Relaxed structures: LiBSe2

In LiBSe2, every B atom was replaced by Al, Ga or In. Each began in the structure of LiBSe2, and the atoms and the lattice relaxed within its symmetry.

LiBSe2 (I-42d), relaxed in r2SCAN+D3(BJ)-ATM (our DFT code):
{"group": "I-42d", "cell": {"a": 5.657, "c": 8.754}, "sites": [["B", "4b", 0, 0, 0.5], ["Li", "4a", 0, 0, 0], ["Se", "8d", 0.1846, 0.75, 0.625]]}

LiAlSe2 (I-42d), relaxed in r2SCAN+D3(BJ)-ATM (our DFT code):
{"group": "I-42d", "cell": {"a": 5.831, "c": 10.728}, "sites": [["Al", "4b", 0, 0, 0.5], ["Li", "4a", 0, 0, 0], ["Se", "8d", 0.2288, 0.75, 0.625]]}

LiInSe2 (I-42d), relaxed in LDA (GPAW):
{"group": "I-42d", "cell": {"a": 5.864, "c": 11.564}, "sites": [["In", "4b", 0, 0, 0.5], ["Li", "4a", 0, 0, 0], ["Se", "8d", 0.2389, 0.75, 0.125]]}

LiInSe2 (I-42d), relaxed in r2SCAN+D3(BJ)-ATM (our DFT code):
{"group": "I-42d", "cell": {"a": 5.948, "c": 11.692}, "sites": [["In", "4b", 0, 0, 0.5], ["Li", "4a", 0, 0, 0], ["Se", "8d", 0.2412, 0.75, 0.125]]}
